Relaxed structures: MgTa3Fe8

One point defect at a time was put into MgTa3Fe8: Fe vacancy (site 2 of 4); O interstitial. The perfect cell has 36 atoms. Its lattice was held, and the atoms relaxed.

MgTa3Fe8 (Cm), spin-polarized, relaxed in r2SCAN:
{"group": "Cm", "cell": {"a": 8.381, "b": 4.839, "c": 8.395, "beta": 109.44}, "sites": [["Fe", "2a", 0.0628, 0.5, 0.1909], ["Fe", "2a", 0.0632, 0, 0.6888], ["Fe", "2a", 0.3132, 0, 0.9395], ["Fe", "2a", 0.3134, 0.5, 0.44], ["Fe", "4b", 0.3128, 0.2496, 0.6888], ["Fe", "4b", 0.314, 0.2488, 0.1909], ["Mg", "2a", 0.0002, 0, 0.0006], ["Ta", "2a", 0.0011, 0.5, 0.5033], ["Ta", "2a", 0.1241, 0, 0.3723], ["Ta", "2a", 0.1266, 0.5, 0.8799]]}

MgTa3Fe8 (started in Cm), spin-polarized, relaxed in PBEsol (doubtful: it relaxed to a cell whose proportions differ from the given one's by over 8%):
{"group": "R3m", "cell": {"a": 4.751, "c": 23.256}, "sites": [["Fe", "3a", 0, 0, 0.3132], ["Fe", "3a", 0, 0, 0.8132], ["Fe", "9b", 0.0008, 0.5004, 0.0638], ["Fe", "9b", 0.1671, 0.3342, 0.8958], ["Mg", "3a", 0, 0, 0.9998], ["Ta", "3a", 0, 0, 0.124], ["Ta", "3a", 0, 0, 0.5016], ["Ta", "3a", 0, 0, 0.6272]]}

A neutral Fe vacancy (site 2 of 4) in MgTa3Fe8 (Cm), 36-atom cell, spin-polarized, relaxed in r2SCAN:
35
Lattice="0 2.7936 -7.9161 7.258 -4.1904 0 -7.258 -4.1904 0" pbc="T T T"
Mg 0 -5.585 -7.891
Fe -2.403 -4.19 -7.44
Fe 2.403 -4.19 -7.44
Fe 0 0.001 -7.441
Ta -4.84 -2.792 -6.954
Ta 0 -2.794 -6.982
Ta 4.84 -2.792 -6.954
Fe -2.403 -2.798 -5.463
Fe 2.403 -2.798 -5.463
Fe -3.641 -0.705 -5.459
Fe -1.21 -0.688 -5.46
Fe 1.21 -0.688 -5.46
Fe 3.641 -0.705 -5.459
Fe -1.198 -4.891 -5.332
Fe 1.198 -4.891 -5.332
Fe 0 1.409 -5.328
Ta -4.814 -2.81 -3.984
Ta 0 -2.762 -3.994
Ta 4.814 -2.81 -3.984
Fe -2.424 -1.398 -3.486
Fe 2.424 -1.398 -3.486
Ta -2.43 -4.182 -2.963
Ta 2.43 -4.182 -2.963
Ta 0 -0.019 -2.949
Fe -1.204 -6.286 -1.605
Fe 1.204 -6.286 -1.605
Fe 0 -4.193 -1.605
Fe -4.85 -4.183 -1.507
Fe 4.85 -4.183 -1.507
Fe -3.643 -2.098 -1.506
Fe -1.204 -2.101 -1.509
Fe 1.204 -2.101 -1.509
Fe 3.643 -2.098 -1.506
Mg -2.417 -4.192 -0.021
Mg 2.417 -4.192 -0.021

A neutral Fe vacancy (site 2 of 4) in MgTa3Fe8 (Cm), 36-atom cell, spin-polarized, relaxed in PBEsol (doubtful: it relaxed to a cell whose proportions differ from the given one's by over 8%):
35
Lattice="0 2.743 -7.7519 7.1264 -4.1144 0 -7.1264 -4.1144 0" pbc="T T T"
Mg 0 -5.484 -7.732
Fe -2.344 -4.112 -7.284
Fe 2.344 -4.112 -7.284
Fe 0 -0.009 -7.282
Ta -4.745 -2.748 -6.837
Ta 0 -2.732 -6.832
Ta 4.745 -2.748 -6.837
Fe -2.365 -2.752 -5.336
Fe 2.365 -2.752 -5.336
Fe -3.584 -0.688 -5.342
Fe -1.185 -0.674 -5.334
Fe 1.185 -0.674 -5.334
Fe 3.584 -0.688 -5.342
Fe -1.155 -4.818 -5.234
Fe 1.155 -4.818 -5.234
Fe 0 1.399 -5.247
Ta -4.748 -2.747 -3.922
Ta 0 -2.737 -3.916
Ta 4.748 -2.747 -3.922
Fe -2.382 -1.372 -3.41
Fe 2.382 -1.372 -3.41
Ta -2.375 -4.114 -2.882
Ta 2.375 -4.114 -2.882
Ta 0 0 -2.881
Fe -1.156 -6.154 -1.569
Fe 1.156 -6.154 -1.569
Fe 0 -4.141 -1.554
Fe -4.758 -4.103 -1.483
Fe 4.758 -4.103 -1.483
Fe -3.581 -2.062 -1.477
Fe -1.18 -2.063 -1.481
Fe 1.18 -2.063 -1.481
Fe 3.581 -2.062 -1.477
Mg -2.375 -4.115 -0.005
Mg 2.375 -4.115 -0.005

A neutral O interstitial in MgTa3Fe8 (Cm), 36-atom cell, spin-polarized, relaxed in r2SCAN:
37
Lattice="0 2.7936 -7.9161 7.258 -4.1904 0 -7.258 -4.1904 0" pbc="T T T"
Mg 2.428 -1.445 -7.909
Fe 2.481 -4.261 -7.459
Fe -2.402 -4.21 -7.444
Fe -0.001 -0.051 -7.437
Ta -0.152 -2.722 -7.151
Ta -4.829 -2.86 -6.966
Ta 4.867 -2.823 -6.968
O 0.76 -3.355 -5.565
Fe -2.422 -2.833 -5.453
Fe -1.199 -0.739 -5.452
Fe 1.331 -5.115 -5.424
Fe -1.22 -4.979 -5.439
Fe 2.567 -2.841 -5.433
Fe -3.585 -0.75 -5.446
Fe 1.251 -0.686 -5.433
Fe 3.657 -0.724 -5.45
Fe -0.01 1.322 -5.447
Ta -4.811 -2.848 -3.962
Ta 4.858 -2.843 -3.972
Ta -0.045 -2.786 -3.858
Fe 0.017 -5.659 -3.473
Fe -2.399 -1.441 -3.466
Fe 2.448 -1.435 -3.468
Ta -2.408 -4.24 -2.96
Ta 2.46 -4.248 -2.893
Ta 0.019 -0.03 -2.935
Fe 0.001 -4.201 -1.554
Fe -1.233 -6.324 -1.547
Fe 1.219 -6.321 -1.489
Fe -4.84 -4.229 -1.507
Fe 4.851 -4.223 -1.498
Fe 3.634 -2.15 -1.509
Fe -3.626 -2.132 -1.509
Fe -1.202 -2.118 -1.48
Fe 1.217 -2.136 -1.488
Mg -2.484 -4.19 -0.041
Mg 0.015 -0.037 -0.01
